Computed properties of Mo4Co3 (P6/mmm)

The starting structure is a calculated one from the Alexandria database (agm003257877).

Structure relaxed by r2SCAN in our DFT code. Relaxed separately: PBEsol (our DFT code), the machine-learned potential PET-OMat-S and the hybrid HSE06 (our DFT code).

Computing times, on virtual CPUs of a shared AMD EPYC server
Method | k-points | One run
r2SCAN (our DFT code) | 9×9×8 | 47 s on 1 CPU
r2SCAN (VASP) | 9×9×8 | not given
PBEsol (our DFT code) | 9×9×8 | 33 s on 1 CPU
r2SCAN+rVV10 (our DFT code) | 9×9×8 | 74 s on 1 CPU
HSE06 (our DFT code) | 9×9×8 | 57 s on 8 CPUs
HSE03 (our DFT code) | 9×9×8 | 62 s on 8 CPUs
PET-OMat-S | n/a | under 1 s on 1 CPU
One run is the wall time to compute the 7-atom cell from scratch, at fixed geometry with those k-points, plus any analysis of its bands, orbitals and charges, which differs between methods.

The properties listed below are for a state with no moment on Co. HSE06 tends to make a metal's bands too wide and its moments too large, so a GGA is often nearer to measurement. The density of states is a broadened average over interpolated bands, and can be 20% or more from the value at the Fermi level itself.

Hexagonal, P6/mmm (No. 191), with a = 4.728 Å, c = 4.739 Å
Co 3g (0, 1/2, 1/2)
Mo 2c (1/3, 2/3, 0), 2e (0, 0, 0.244)

At 0 K, PBEsol finds no imaginary vibration at the zone centre. In r2SCAN it is unstable against its elements.

Method | Formation energy (eV/atom) | Bulk modulus (GPa) | Density of states within 0.4 eV of E_F (states/eV per atom) | Shear modulus (GPa)
r2SCAN | 0.131 | n/a | 1.03 | n/a
PBEsol | −0.019 | 291 | 1.11 | 129
PET-OMat-S | −0.013 | 241 | n/a | 129
HSE06 | 0.427 | 295 | 0.64 | 82